Crystal record: TaW2Mo3 (P4/mmm)

The starting structure is a calculated one from the Alexandria database (agm005630608).

r2SCAN: meta-GGA DFT (our DFT code), gave the structure
HSE06: hybrid DFT (our DFT code), relaxed for itself

Computing times, on virtual CPUs of a shared AMD EPYC server
Method | k-points | One run
r2SCAN (our DFT code) | 12×12×4 | 49 s on 1 CPU
TPSS (VASP) | 12×12×4 | not given
MS-B86bl (VASP) | 12×12×4 | not given
HSE06 (our DFT code) | 10×10×3 | 42 s on 4 CPUs
One run is the wall time to compute the 6-atom cell from scratch, at fixed geometry with those k-points, plus any analysis of its bands, orbitals and charges, which differs between methods.

The plasma energy is the unscreened one, from the bands' slopes on the Fermi surface, which was sampled on a fine grid of its own, and not on the k-mesh. It is not the plasmon's energy, which is shifted by transitions between bands. Among metals that have been measured, Drude fits to optical data mostly come within 10% of such values for simple and noble metals. They are up to about 40% lower for transition metals and their compounds, and lower still for strongly correlated ones. The mean over directions is a root mean square. Spin-orbit coupling can matter with Ta and W: in tests on metals with 5d elements, it lowered the plasma energy by 5% typically and 17% at most. The resistivity is only the part that phonons cause in a perfect, ordered crystal, by the Boltzmann equation with harmonic phonons and no thermal expansion. In tests, half of 74 compounds measured 1.1 to 2 times r2SCAN's value, or 1.2 to 2.1 times PBEsol's, in part from their defects. A quarter measured more, carbides often several times as much, and a few about a third less than was computed. Spin-orbit coupling is left out, and can matter with Ta or W: in tests with Ta, W, Re, Ir and Pt, leaving it out put the resistivity 4 to 36% low. The mean over directions is the inverse of the mean conductivity, and is near a polycrystal's value. HSE06 tends to make a metal's bands too wide and its moments too large, so a GGA is often nearer to measurement.

The crystal is tetragonal (P4/mmm). Its primitive cell in extended XYZ format, in Å:
6
Lattice="3.1752 0 0 0 3.1752 0 0 0 9.5528" pbc="T T T"
Mo 1.588 1.588 4.776
Mo 1.588 1.588 1.64
Mo 1.588 1.588 7.912
Ta 0 0 0
W 0 0 3.194
W 0 0 6.359

At 0 K, r2SCAN finds no imaginary vibration in a supercell of 192 atoms.

Formation energy (eV/atom): r2SCAN gives −0.102, HSE06 gives −0.114
Volume per atom (Å³): r2SCAN gives 16.05, HSE06 gives 15.91
Resistivity from phonons at 300 K (mean over directions), in μΩ cm: r2SCAN gives 4.95
Drude plasma energy (mean over directions), in eV: r2SCAN gives 7.00

It has no band gap in r2SCAN. It has none in HSE06 either.